Relaxed structures: Li2MnO2

A uniaxial stress strained Li2MnO2 along [0001]. Positive strain is tensile. The atoms and the rest of the lattice relaxed, so that the only stress is the imposed one.

Li2MnO2 (P-3m1), +0.5% uniaxial strain along [0001], spin-polarized, relaxed in PBEsol (VASP):
{"group": "P-3m1", "cell": {"a": 3.165, "c": 5.26}, "sites": [["Li", "2d", "1/3", "2/3", 0.6335], ["Mn", "1a", 0, 0, 0], ["O", "2d", "1/3", "2/3", 0.2449]]}

Li2MnO2 (P-3m1), +1% uniaxial strain along [0001], spin-polarized, relaxed in PBEsol (VASP):
{"group": "P-3m1", "cell": {"a": 3.161, "c": 5.286}, "sites": [["Li", "2d", "1/3", "2/3", 0.6338], ["Mn", "1a", 0, 0, 0], ["O", "2d", "1/3", "2/3", 0.2448]]}

Li2MnO2 (P-3m1), +1.5% uniaxial strain along [0001], spin-polarized, relaxed in PBEsol (VASP):
{"group": "P-3m1", "cell": {"a": 3.157, "c": 5.312}, "sites": [["Li", "2d", "1/3", "2/3", 0.6341], ["Mn", "1a", 0, 0, 0], ["O", "2d", "1/3", "2/3", 0.2446]]}

Li2MnO2 (P-3m1), +1.5% uniaxial strain along [0001], other dimensions held, spin-polarized, relaxed in PBEsol (VASP):
{"group": "P-3m1", "cell": {"a": 3.169, "c": 5.312}, "sites": [["Li", "2d", "1/3", "2/3", 0.6344], ["Mn", "1a", 0, 0, 0], ["O", "2d", "1/3", "2/3", 0.2443]]}
